Relaxed structures: WC

In strained WC, one C atom in 18 was replaced by O or P. All runs used one cell of 36 atoms, in which the atoms and the lattice normal to the strained plane relaxed.

WC (P-6m2), under +0.5% of biaxial strain in the (0001) plane, relaxed in PBE (Quantum ESPRESSO):
{"group": "P-6m2", "cell": {"a": 2.939, "c": 2.842}, "sites": [["C", "1d", "1/3", "2/3", 0.5], ["W", "1a", 0, 0, 0]]}

O substituting for C in WC (P-6m2), under +0.5% of biaxial strain in the (0001) plane, 1 in 18, relaxed in PBE (Quantum ESPRESSO):
{"group": "R3m", "cell": {"a": 8.817, "c": 17.059}, "sites": [["C", "3a", 0, 0, 0.0269], ["C", "3a", 0, 0, 0.1943], ["C", "3a", 0, 0, 0.361], ["C", "3a", 0, 0, 0.5278], ["C", "3a", 0, 0, 0.6954], ["C", "18c", 0.001, 0.3335, 0.3611], ["C", "18c", 0.0013, 0.3336, 0.5278], ["O", "3a", 0, 0, 0.8612], ["W", "9b", 0.2205, 0.441, 0.6125], ["W", "9b", 0.2208, 0.4416, 0.4431], ["W", "9b", 0.2219, 0.4438, 0.7779], ["W", "9b", 0.222, 0.111, 0.611], ["W", "9b", 0.2221, 0.4442, 0.9443], ["W", "9b", 0.2221, 0.1111, 0.4445]]}

P substituting for C in WC (P-6m2), under +0.5% of biaxial strain in the (0001) plane, 1 in 18, relaxed in PBE (Quantum ESPRESSO):
{"group": "R3m", "cell": {"a": 8.817, "c": 17.231}, "sites": [["C", "3a", 0, 0, 0.0289], ["C", "3a", 0, 0, 0.1945], ["C", "3a", 0, 0, 0.3602], ["C", "3a", 0, 0, 0.5276], ["C", "3a", 0, 0, 0.6942], ["C", "18c", 0.0022, 0.335, 0.1944], ["C", "18c", 0.0022, 0.3347, 0.0278], ["P", "3a", 0, 0, 0.8612], ["W", "9b", 0.2169, 0.4338, 0.4414], ["W", "9b", 0.217, 0.4341, 0.6143], ["W", "9b", 0.2218, 0.1109, 0.4445], ["W", "9b", 0.2221, 0.111, 0.6106], ["W", "9b", 0.2221, 0.4443, 0.9442], ["W", "9b", 0.2222, 0.1111, 0.1117]]}
